Monoclinic VAu from first principles

The starting structure is a calculated one from the Alexandria database (agm005539637).

How was it computed?
r2SCAN: meta-GGA DFT (VASP), gave the structure
HSE06: hybrid DFT (VASP), at the r2SCAN geometry
PBEsol: plane-wave DFT (VASP), relaxed for itself

Computing times, on virtual CPUs of a shared AMD EPYC server
Method | k-points | One run
r2SCAN (VASP) | 13×13×5 | not given
PBEsol (VASP) | 13×13×5 | not given
MS2 (GPAW) | 13×13×5 | 6.8 min on 8 CPUs
TM (VASP) | 13×13×5 | not given
HSE06 (VASP) | 12×12×4 | not given
RPA@PBEsol (VASP) | n/a | not given
PBEsol+DMFT (w2dynamics) | 12×12×4 | not given
One run is the wall time to compute the 4-atom cell from scratch, at fixed geometry with those k-points, plus any analysis of its bands, orbitals and charges, which differs between methods. HSE06 (VASP) takes its exact exchange from every second k-point along each axis. The RPA's time for a cell covers about twenty starts of its program, on the primitive cell and several k-meshes, which count as one run. DMFT's k-points and times are for primitive cells, which can have fewer atoms, and one run covers its bands and all the iterations of its loop.

r2SCAN: This metal's shear constants change too much with the k-mesh or smearing to give. The Fermi velocity is from interpolated bands, which at times puts it 10 to 20% too low. HSE06 tends to make a metal's bands too wide and its moments too large, so a GGA is often nearer to measurement. The density of states is a broadened average over interpolated bands, and can be 20% or more from the value at the Fermi level itself.

Where are the atoms?
{"space_group": "P21/m (No. 11)", "abc_angstrom": [2.751, 2.77, 8.165], "angles": [90, 93.13, 90], "sites": [["V", "2e", 0.1902, 0.25, 0.112], ["Au", "2e", 0.2697, 0.25, 0.6442]]}

What does the calculation predict?
Property | Method and value
Formation energy (eV/atom) | r2SCAN gives −0.023, PBEsol gives −0.022
Volume per atom (Å³) | r2SCAN gives 15.53, PBEsol gives 15.11
Bulk modulus (GPa) | r2SCAN gives 171
Density of states at E_F (states/eV per atom) | r2SCAN gives 0.77, HSE06 gives 0.51, PBEsol gives 0.78
Highest phonon at Γ (cm⁻¹) | PBEsol gives 286
Mean Fermi velocity (10⁵ m/s) | r2SCAN gives 3.3, HSE06 gives 5.9, PBEsol gives 3.2

It has no band gap in r2SCAN, and the states at the Fermi level are mainly V d. It has none in HSE06 either. With 18×18×6 k-points in place of 13×13×5, r2SCAN gives a density of states at E_F of 0.84 states/eV per atom and a mean Fermi velocity of 3.6 × 10⁵ m/s. Dynamical mean-field theory (PBEsol+DMFT in w2dynamics; U = 4.9 eV and J = 0.64 eV on V d) describes the paramagnet at 600 K. Such results depend on U and J. The paramagnet is a Fermi liquid. It has a mass enhancement of 1.3 and no large unscreened d moment.

What is known of its stability?
At 0 K, PBEsol finds almost no stiffness against one strain, though PBEsol in the program GPAW finds no imaginary vibration at the zone centre. The RPA's numerical error is about 5 meV per atom in a crystal with a clear gap and 15 in one without (40 in a magnetic metal), or at times three times that, so it doesn't resolve smaller differences. In RPA@PBEsol (VASP), at the r2SCAN geometry and so with some strain energy, this crystal's formation energy from the elements is −0.025 eV/atom, and another structure, of space group Pm-3m, lies 126 meV/atom higher.